Tetragonal IrCoNi2Si8 from first principles

This crystal was derived from RuCoNi2Si8 (P4mm; itself made from NiSi2 by substitution) by replacing Ru by Ir.

PBE: plane-wave DFT (VASP), gave the structure
PET-OMat-S: machine-learned potential, relaxed for itself

Computing times, on virtual CPUs of a shared server
Method | k-points | One run
PBE (VASP) | 8×8×3 | 1.7 min on 2 CPUs
PET-OMat-S | n/a | under 1 s on 1 CPU
One run is the wall time to compute the 12-atom cell from scratch, at fixed geometry with those k-points, plus any analysis of its bands, orbitals and charges, which differs between methods.

The density of states is a broadened average over interpolated bands, and can be 20% or more from the value at the Fermi level itself. The properties listed below are for a state with no moment on Co or Ni.

data_IrCoNi2Si8
_symmetry_space_group_name_H-M 'P4mm'
_symmetry_Int_Tables_number 99
_cell_length_a 3.869
_cell_length_b 3.869
_cell_length_c 11.038
_cell_angle_alpha 90
_cell_angle_beta 90
_cell_angle_gamma 90
loop_
_atom_site_label
_atom_site_fract_x
_atom_site_fract_y
_atom_site_fract_z
Si1 0 0.5 0.1205
Si2 0 0.5 0.3644
Si3 0 0.5 0.6392
Si4 0 0.5 0.8758
Co1 0.5 0.5 0.7616
Ni1 0 0 0.0014
Ni2 0.5 0.5 0.2388
Ir1 0 0 0.4985

Method | Formation energy (eV/atom) | Volume per atom (Å³) | Bulk modulus (GPa) | Density of states within 0.4 eV of E_F (states/eV per atom)
PBE | −0.435 | 13.77 | n/a | 0.23
PET-OMat-S | −0.422 | 13.72 | 154 | n/a

It has no band gap in PBE. The tight-binding model GFN1-xTB disagrees on the volume per atom, giving 14.93 Å³.

At 0 K, PET-OMat-S finds no imaginary vibration in a supercell of 48 atoms.